Relaxed structures: Sb2Se3

One point defect at a time was put into a sheet of Sb2Se3: Se-on-Sb antisite; Se vacancy (3-fold site); Sb-on-Se antisite (3-fold site). The perfect cell has 35 atoms. Its lattice was held, and the atoms relaxed.

A neutral Se-on-Sb antisite in a sheet of Sb2Se3, 35-atom cell, spin-polarized, relaxed in PBEsol (VASP):
35
Lattice="-9.9875 3.4598 0 1.9975 -10.3793 0 0 0 19.8493" pbc="T T F"
Se -0.027 -9.219 6.549
Se -5.992 -5.766 6.513
Se -2.015 -5.768 6.525
Se -7.98 -2.32 6.525
Se -3.975 -2.287 6.549
Se 0.007 -2.291 6.525
Se -5.985 1.126 6.549
Sb -2.021 -8.055 8.091
Sb -7.995 -4.614 8.062
Sb -3.993 -4.608 8.062
Sb 0 -4.613 8.068
Sb -5.996 -1.182 8.091
Sb -1.971 -1.142 8.091
Sb -7.987 2.302 8.062
Se -0.002 -6.916 9.927
Se -1.994 -3.46 9.927
Se -7.992 -0.003 9.927
Se -3.995 0 9.934
Se -7.944 -6.899 9.981
Se -4.035 -6.89 9.981
Se -5.998 -3.51 9.981
Se -5.992 -5.766 11.717
Sb 0.01 -9.241 11.777
Sb -1.993 -5.78 11.789
Sb -7.98 -2.296 11.789
Sb -4.013 -2.308 11.777
Sb -0.014 -2.303 11.789
Sb -5.985 1.17 11.777
Se -7.855 -4.689 13.216
Se -4.128 -4.691 13.216
Se -7.991 2.461 13.216
Se -1.991 -8.071 13.34
Se -1.999 -1.159 13.34
Se -5.997 -1.149 13.34
Se 0 -4.613 13.357

A neutral Se vacancy (3-fold site) in a sheet of Sb2Se3, 35-atom cell, relaxed in PBEsol (VASP):
34
Lattice="-9.9875 3.4598 0 1.9975 -10.3793 0 0 0 19.8493" pbc="T T F"
Se -0.01 -9.235 6.514
Se -5.979 -5.771 6.514
Se -2.043 -5.747 6.514
Se 0.006 -2.355 6.514
Se -7.993 -2.293 6.514
Se -3.956 -2.277 6.514
Se -5.992 1.153 6.554
Sb -7.99 -4.613 8.005
Sb -2.018 -8.045 8.09
Sb -3.999 -4.606 8.055
Sb -0.004 -4.62 8.055
Sb -1.99 -1.153 8.055
Sb -5.958 -1.149 8.09
Sb -8.004 2.275 8.09
Se -7.979 -6.915 9.918
Se -0.001 -6.931 9.918
Se -6.002 -3.453 9.918
Se -1.997 -3.46 9.915
Se -4.035 -6.902 9.96
Se -7.985 -0.043 9.96
Se -3.96 0.026 9.96
Sb 0.103 -9.163 11.779
Sb -1.991 -5.763 11.803
Sb -6.099 -5.709 11.779
Sb -7.986 -2.427 11.779
Sb -3.996 -2.314 11.803
Sb -0.006 -2.302 11.803
Sb -5.992 1.153 11.784
Se -1.948 -8.09 13.3
Se -4.036 -4.636 13.312
Se 0.04 -4.637 13.312
Se -6.032 -1.188 13.3
Se -1.997 -1.106 13.312
Se -8 2.358 13.3

A neutral Sb-on-Se antisite (3-fold site) in a sheet of Sb2Se3, 35-atom cell, relaxed in PBEsol (VASP):
35
Lattice="-9.9875 3.4598 0 1.9975 -10.3793 0 0 0 19.8493" pbc="T T F"
Se 0.049 -9.263 6.483
Se -2.038 -5.765 6.489
Se -5.985 -5.706 6.483
Se -8.046 -2.33 6.483
Se -3.973 -2.272 6.489
Se 0.019 -2.342 6.489
Se -5.992 1.153 6.526
Sb -7.99 -4.613 8.018
Sb -4.018 -4.596 8.021
Sb -0.003 -4.642 8.021
Sb -1.971 -1.142 8.021
Sb -2.017 -8.058 8.082
Sb -5.97 -1.143 8.082
Sb -7.993 2.282 8.082
Se -7.985 -6.904 9.933
Se -3.951 -6.926 9.863
Se 0.011 -6.932 9.933
Se -6.009 -3.463 9.933
Se -1.997 -3.46 9.942
Se -8.007 0.041 9.863
Se -4.022 -0.035 9.863
Sb -5.992 1.153 11.728
Sb -1.976 -5.766 11.751
Sb -4.006 -2.325 11.751
Sb -0.011 -2.288 11.751
Sb 0.033 -9.21 11.876
Sb -6.023 -5.746 11.876
Sb -7.992 -2.343 11.876
Se -2.015 -8.103 13.316
Se -3.983 -4.606 13.331
Se -0.013 -4.606 13.331
Se -1.997 -1.167 13.331
Se -6.01 -1.122 13.316
Se -7.955 2.306 13.316
Sb -7.99 -4.613 13.711
